Relaxed structures: Pb2Sn2S3Se

Films of Pb2Sn2S3Se with (10-10) faces were cut to different thicknesses. Each has the bulk's composition, and bare surfaces. Indices refer to the conventional cell of the ordered crystal (R-3m). The in-plane lattice was held at the bulk's, and all atoms relaxed.

The (10-10) surface of Pb2Sn2S3Se (R-3m), 3.6 Å film, relaxed in r2SCAN (our DFT code):
24
Lattice="4.2053 0 0 0 41.1926 0 0 0 15.3952" pbc="T T F"
Sn 0 12.047 6.213
Pb 2.103 8.111 6.288
Sn 2.103 28.935 6.439
Pb 2.103 18.076 6.46
Sn 2.103 39.437 6.471
Se 2.103 13.936 6.835
S 2.103 20.543 7.041
Pb 0 32.917 7.121
S 0 37.802 7.185
S 2.103 10.49 7.26
S 0 6.865 7.698
S 2.103 23.889 7.692
Se 0 27.462 7.698
S 2.103 31.034 7.704
S 2.103 3.241 8.135
S 0 17.122 8.21
Pb 0 22.006 8.274
S 2.103 34.381 8.354
Se 2.103 40.987 8.561
Sn 2.103 15.486 8.924
Pb 2.103 36.848 8.935
Sn 2.103 25.989 8.956
Pb 2.103 5.62 9.107
Sn 0 1.683 9.182

The (10-10) surface of Pb2Sn2S3Se (R-3m), 3.6 Å film, relaxed in PBEsol (our DFT code):
24
Lattice="4.1533 0 0 0 40.6875 0 0 0 15.3952" pbc="T T F"
Sn 0 11.978 6.146
Pb 2.077 8.021 6.296
Pb 2.077 17.784 6.476
Sn 2.077 28.607 6.464
Sn 2.077 38.95 6.467
Se 2.077 13.857 6.762
S 2.077 20.272 6.961
Pb 0 32.584 7.147
S 0 37.295 7.116
S 2.077 10.431 7.178
S 0 6.781 7.698
S 2.077 23.533 7.683
Se 0 27.125 7.698
S 2.077 30.717 7.712
S 2.077 3.131 8.217
Pb 0 21.666 8.248
S 0 16.955 8.279
S 2.077 33.978 8.435
Se 2.077 40.393 8.634
Sn 2.077 15.3 8.928
Sn 2.077 25.643 8.932
Pb 2.077 36.466 8.919
Pb 2.077 5.541 9.099
Sn 0 1.584 9.249

The (10-10) surface of Pb2Sn2S3Se (R-3m), 3.6 Å film, relaxed in LDA (CP2K):
24
Lattice="4.1022 0 0 0 40.2135 0 0 0 15.3952" pbc="T T F"
Sn 0 11.842 6.193
Pb 2.051 7.98 6.354
Pb 2.051 17.568 6.506
Sn 2.051 28.32 6.492
Sn 2.051 38.521 6.462
Se 2.051 13.736 6.74
S 2.051 20.009 7.01
Pb 0 32.234 7.118
S 0 36.836 7.083
S 2.051 10.325 7.282
S 0 6.702 7.698
S 2.051 23.214 7.656
Se 0 26.809 7.698
S 2.051 30.404 7.739
S 2.051 3.08 8.113
S 0 16.782 8.312
Pb 0 21.384 8.277
S 2.051 33.609 8.385
Se 2.051 39.882 8.655
Sn 2.051 15.097 8.933
Sn 2.051 25.298 8.903
Pb 2.051 36.05 8.889
Pb 2.051 5.424 9.041
Sn 0 1.562 9.203

The (10-10) surface of Pb2Sn2S3Se (R-3m), 4.8 Å film, relaxed in r2SCAN (our DFT code):
32
Lattice="4.2053 0 0 0 41.1926 0 0 0 16.5928" pbc="T T F"
Pb 2.103 18.528 6.139
S 2.103 2.524 6.169
Se 2.103 13.71 6.684
S 2.103 34.441 6.726
Sn 2.103 39.611 6.69
Sn 2.103 29.858 6.825
S 0 16.984 6.964
Sn 0 1.242 7.173
Pb 2.103 9.215 7.229
Se 0 28.101 7.346
S 0 38.052 7.323
S 2.103 24.665 7.387
Pb 0 32.915 7.544
Sn 0 12.222 7.712
S 0 7.685 8.113
Pb 2.103 4.227 8.225
Pb 0 23.235 8.368
S 2.103 19.776 8.479
Sn 2.103 15.24 8.881
Pb 2.103 35.739 9.048
S 0 2.797 9.206
Se 2.103 40.553 9.247
S 2.103 30.602 9.27
Pb 0 18.247 9.363
Sn 2.103 26.22 9.42
S 2.103 10.478 9.629
Sn 0 38.796 9.768
Se 0 13.751 9.909
Sn 0 29.044 9.903
S 0 34.213 9.867
S 0 24.938 10.423
Pb 0 8.933 10.454

The (10-10) surface of Pb2Sn2S3Se (R-3m), 4.8 Å film, relaxed in PBEsol (our DFT code):
32
Lattice="4.1533 0 0 0 40.6875 0 0 0 16.5928" pbc="T T F"
S 2.077 2.282 6.114
Pb 2.077 18.176 6.081
Sn 2.077 39.053 6.562
Se 2.077 13.464 6.678
S 2.077 33.913 6.713
S 0 16.607 6.901
Sn 2.077 29.643 7.004
Sn 0 0.996 7.134
S 0 37.446 7.144
Pb 2.077 9.2 7.321
S 2.077 24.577 7.423
Se 0 27.84 7.471
Pb 0 32.449 7.657
Sn 0 12.026 7.802
Pb 2.077 3.974 8.167
S 0 7.659 8.216
S 2.077 19.466 8.377
Pb 0 23.151 8.425
Sn 2.077 15.099 8.791
Pb 2.077 35.364 8.936
Se 2.077 39.973 9.121
S 0 2.548 9.17
Pb 0 17.925 9.272
S 2.077 30.367 9.449
Sn 2.077 26.129 9.459
Sn 0 38.17 9.589
S 2.077 10.518 9.692
Se 0 13.661 9.915
S 0 33.9 9.88
Sn 0 28.76 10.031
Pb 0 8.949 10.512
S 0 24.843 10.478

The (10-10) surface of Pb2Sn2S3Se (R-3m), 4.8 Å film, relaxed in LDA (CP2K):
32
Lattice="4.1022 0 0 0 40.2135 0 0 0 16.5928" pbc="T T F"
S 2.051 2.071 6.212
Pb 2.051 17.958 6.163
Se 2.051 13.383 6.689
Sn 2.051 29.408 6.778
S 2.051 33.778 6.759
Sn 2.051 38.34 6.756
S 0 16.407 6.982
Sn 0 0.773 7.208
Pb 2.051 9.087 7.289
Se 0 27.636 7.348
S 2.051 24.49 7.366
Pb 0 32.202 7.435
S 0 36.764 7.427
Sn 0 11.899 7.727
Pb 2.051 3.732 8.242
S 0 7.568 8.177
S 2.051 19.241 8.415
Pb 0 23.077 8.351
Sn 2.051 14.91 8.866
S 0 2.319 9.226
S 2.051 30.258 9.166
Pb 2.051 34.82 9.158
Se 2.051 39.386 9.245
Pb 0 17.722 9.304
Sn 2.051 26.036 9.385
S 2.051 10.402 9.611
Sn 0 28.682 9.837
S 0 33.244 9.834
Sn 0 37.615 9.815
Se 0 13.426 9.904
Pb 0 8.851 10.43
S 0 24.738 10.381

The (10-10) surface of Pb2Sn2S3Se (R-3m), 6.0 Å film, relaxed in r2SCAN (our DFT code):
40
Lattice="4.2053 0 0 0 41.1926 0 0 0 17.7904" pbc="T T F"
Se 2.103 13.133 5.497
S 2.103 2.51 5.728
Sn 0 11.825 6.532
Sn 0 1.121 6.665
Pb 2.103 19.263 6.654
Pb 2.103 8.96 6.98
Pb 2.103 4.681 7.355
S 0 17.648 7.355
Sn 2.103 29.078 7.367
S 0 7.22 7.466
S 2.103 24.781 7.469
S 2.103 35.848 7.533
Pb 0 34.119 7.562
Sn 2.103 38.81 7.558
Pb 0 23.027 7.722
Sn 2.103 15.299 7.999
S 2.103 31.274 8.311
S 0 2.969 8.602
Se 2.103 0 8.895
Se 0 13.414 8.864
S 2.103 20.596 8.895
Se 0 27.778 8.926
S 0 38.223 9.188
S 2.103 9.919 9.479
Sn 2.103 25.893 9.792
Pb 0 18.166 10.068
Sn 2.103 2.383 10.233
Pb 0 7.074 10.228
S 2.103 5.345 10.258
S 2.103 16.412 10.322
S 0 33.973 10.324
Sn 2.103 12.115 10.423
S 0 23.545 10.435
Pb 2.103 36.512 10.436
Pb 2.103 32.233 10.811
Pb 2.103 21.93 11.137
Sn 0 40.071 11.125
Sn 0 29.367 11.259
S 2.103 38.683 12.062
Se 2.103 28.06 12.293

The (10-10) surface of Pb2Sn2S3Se (R-3m), 6.0 Å film, relaxed in PBEsol (our DFT code):
40
Lattice="4.1533 0 0 0 40.6875 0 0 0 17.7904" pbc="T T F"
Se 2.077 13.008 5.688
S 2.077 2.414 5.779
Sn 0 11.668 6.712
Pb 2.077 18.956 6.687
Sn 0 1.041 6.755
Pb 2.077 8.892 6.878
Pb 2.077 4.673 7.328
S 0 7.087 7.287
Sn 2.077 28.782 7.348
S 0 17.322 7.393
S 2.077 24.43 7.357
S 2.077 35.359 7.642
Sn 2.077 38.246 7.576
Pb 0 22.677 7.703
Pb 0 33.587 7.757
Sn 2.077 15.189 8.092
S 2.077 30.979 8.391
S 0 2.951 8.581
Se 0 27.446 8.782
Se 2.077 0 8.895
S 2.077 20.344 8.895
Se 0 13.241 9.008
S 0 37.736 9.209
S 2.077 9.708 9.4
Sn 2.077 25.498 9.698
Pb 0 7.101 10.033
S 2.077 5.328 10.149
Pb 0 18.01 10.087
Sn 2.077 2.442 10.214
Sn 2.077 11.905 10.442
S 2.077 16.257 10.433
S 0 23.366 10.398
S 0 33.601 10.503
Pb 2.077 36.014 10.462
Pb 2.077 31.796 10.913
Sn 0 39.646 11.036
Pb 2.077 21.731 11.104
Sn 0 29.02 11.079
S 2.077 38.273 12.012
Se 2.077 27.679 12.102

The (10-10) surface of Pb2Sn2S3Se (R-3m), 6.0 Å film, relaxed in LDA (CP2K):
40
Lattice="4.1022 0 0 0 40.2135 0 0 0 17.7904" pbc="T T F"
Se 2.051 12.849 5.632
S 2.051 2.459 5.843
Sn 0 11.532 6.668
Pb 2.051 18.837 6.669
Sn 0 1.067 6.79
Pb 2.051 8.831 6.969
Pb 2.051 4.677 7.378
S 0 7.045 7.368
S 0 17.219 7.351
Sn 2.051 28.406 7.38
S 2.051 24.121 7.461
S 2.051 34.912 7.632
Sn 2.051 37.807 7.55
Pb 0 33.17 7.722
Pb 0 22.375 7.773
Sn 2.051 15.049 8.017
S 2.051 30.614 8.329
S 0 2.943 8.618
Se 2.051 0 8.895
Se 0 13.11 8.927
S 2.051 20.107 8.895
Se 0 27.104 8.863
S 0 37.271 9.173
S 2.051 9.599 9.461
Sn 2.051 25.164 9.774
Pb 0 17.838 10.017
Pb 0 7.043 10.069
Sn 2.051 2.407 10.24
S 2.051 5.301 10.158
S 2.051 16.093 10.329
Sn 2.051 11.808 10.41
S 0 22.994 10.44
S 0 33.168 10.423
Pb 2.051 35.536 10.413
Pb 2.051 31.383 10.822
Sn 0 39.147 11
Pb 2.051 21.377 11.121
Sn 0 28.682 11.122
S 2.051 37.754 11.948
Se 2.051 27.364 12.158
